Relaxed structures: Sc5Al2N7

Biaxial strain was applied to Sc5Al2N7 in the (001) plane. Positive strain is tensile. Indices refer to the conventional cell of the ordered crystal (C2/m). On the cubic axes of the simpler crystal in which Al and Sc aren't told apart, (001) is of the type {311}. The atoms and the rest of the lattice relaxed, so that the only stress is the imposed one.

Sc5Al2N7 (C2/m), -0.5% biaxial strain in the (001) plane, relaxed in PBEsol (GPAW):
{"group": "C2/m", "cell": {"a": 10.154, "b": 3.064, "c": 9.356, "beta": 96.38}, "sites": [["Al", "4i", 0.0726, 0.5, 0.2851], ["N", "2d", 0, 0.5, 0.5], ["N", "4i", 0.062, 0, 0.7803], ["N", "4i", 0.1433, 0.5, 0.0751], ["N", "4i", 0.2063, 0, 0.3531], ["Sc", "2a", 0, 0, 0], ["Sc", "4i", 0.1422, 0, 0.5706], ["Sc", "4i", 0.2121, 0.5, 0.8548]]}

Sc5Al2N7 (C2/m), -1% biaxial strain in the (001) plane, relaxed in PBEsol (GPAW):
{"group": "C2/m", "cell": {"a": 10.103, "b": 3.048, "c": 9.385, "beta": 96.38}, "sites": [["Al", "4i", 0.0726, 0.5, 0.2853], ["N", "2d", 0, 0.5, 0.5], ["N", "4i", 0.0617, 0, 0.7801], ["N", "4i", 0.1435, 0.5, 0.0749], ["N", "4i", 0.2062, 0, 0.3529], ["Sc", "2a", 0, 0, 0], ["Sc", "4i", 0.1423, 0, 0.5709], ["Sc", "4i", 0.2121, 0.5, 0.8547]]}

Sc5Al2N7 (C2/m), -1.5% biaxial strain in the (001) plane, relaxed in PBEsol (GPAW):
{"group": "C2/m", "cell": {"a": 10.052, "b": 3.033, "c": 9.413, "beta": 96.36}, "sites": [["Al", "4i", 0.0726, 0.5, 0.2855], ["N", "2d", 0, 0.5, 0.5], ["N", "4i", 0.0615, 0, 0.7799], ["N", "4i", 0.1436, 0.5, 0.0746], ["N", "4i", 0.206, 0, 0.3528], ["Sc", "2a", 0, 0, 0], ["Sc", "4i", 0.1424, 0, 0.5713], ["Sc", "4i", 0.2121, 0.5, 0.8546]]}

Sc5Al2N7 (C2/m), -1.5% biaxial strain in the (001) plane, other dimensions held, relaxed in PBEsol (GPAW):
{"group": "C2/m", "cell": {"a": 10.052, "b": 3.033, "c": 9.328, "beta": 96.29}, "sites": [["Al", "4i", 0.0726, 0.5, 0.2855], ["N", "2d", 0, 0.5, 0.5], ["N", "4i", 0.0617, 0, 0.7801], ["N", "4i", 0.1434, 0.5, 0.0751], ["N", "4i", 0.2061, 0, 0.3529], ["Sc", "2a", 0, 0, 0], ["Sc", "4i", 0.1424, 0, 0.571], ["Sc", "4i", 0.2119, 0.5, 0.8548]]}
